Relaxed structures: CuIrS2

One point defect at a time was put into CuIrS2: S vacancy (site 2 of 2); Ir-on-S antisite (site 2 of 2). The perfect cell has 32 atoms. Its lattice was held, and the atoms relaxed.

A neutral S vacancy (site 2 of 2) in CuIrS2 (P21/m), 32-atom cell, relaxed in PBEsol:
31
Lattice="4.112 0 6.5122 -6.1688 7.118 0.0079 -6.1688 -7.118 0.0079" pbc="T T T"
Cu -4.646 -4.449 1.744
S -7.671 -2.681 2.023
S -1.502 0.902 2.015
S -1.496 -2.682 2.06
S -4.674 -0.871 2.073
S -7.665 0.903 2.068
S -4.725 2.669 2.114
S -4.674 6.209 2.073
Ir -2.572 2.669 3.142
Ir -2.608 -4.449 3.174
Ir -5.633 -2.721 3.225
Ir -8.717 -0.91 3.158
Ir -2.549 -0.87 3.151
Ir 0.535 0.942 3.217
Ir -5.689 0.894 3.308
Ir -5.689 4.444 3.308
S -3.574 -6.235 4.305
S -3.574 -2.662 4.305
S -0.552 -0.829 4.346
S -3.534 0.894 4.349
S -0.551 2.669 4.332
S -3.534 4.444 4.349
S -6.721 -0.951 4.354
S -6.751 2.669 4.461
Cu -3.458 -2.573 6.422
Cu 2.711 0.793 6.414
Cu -7.008 -1.141 6.475
Cu -0.839 -0.639 6.467
Cu -3.146 0.911 6.465
Cu -0.918 2.669 6.476
Cu -3.146 4.427 6.465

A neutral Ir-on-S antisite (site 2 of 2) in CuIrS2 (P21/m), 32-atom cell, spin-polarized, relaxed in PBEsol:
32
Lattice="4.112 0 6.5122 -6.1688 7.118 0.0079 -6.1688 -7.118 0.0079" pbc="T T T"
Cu -5.15 2.669 0.035
Cu -5.079 -1.128 0.068
Cu -11.248 -0.651 0.076
Ir -4.748 -4.449 2.12
S -1.467 -2.661 2.063
S -7.643 -2.65 2.109
S -7.636 0.882 2.071
S -1.474 0.87 2.102
S -4.682 2.669 2.113
S -4.684 -0.926 2.162
S -4.684 6.264 2.162
Ir -2.538 -4.449 3.134
Ir -8.716 -0.87 3.21
Ir -2.548 -0.909 3.202
Ir -2.555 2.669 3.175
Ir -5.659 0.887 3.31
Ir -5.659 4.451 3.31
Ir -5.689 -2.641 3.418
Ir 0.479 0.862 3.41
S -3.519 -6.2 4.402
S -3.519 -2.697 4.402
S -3.528 0.887 4.368
S -6.679 2.669 4.372
S -3.528 4.452 4.368
S -0.6 -0.962 4.483
S -6.769 -0.817 4.491
S -0.618 2.669 4.463
Cu -1.077 -4.449 6.379
Cu -3.05 -2.766 6.518
Cu -3.174 0.924 6.477
Cu 3.119 0.987 6.51
Cu -3.174 4.415 6.477
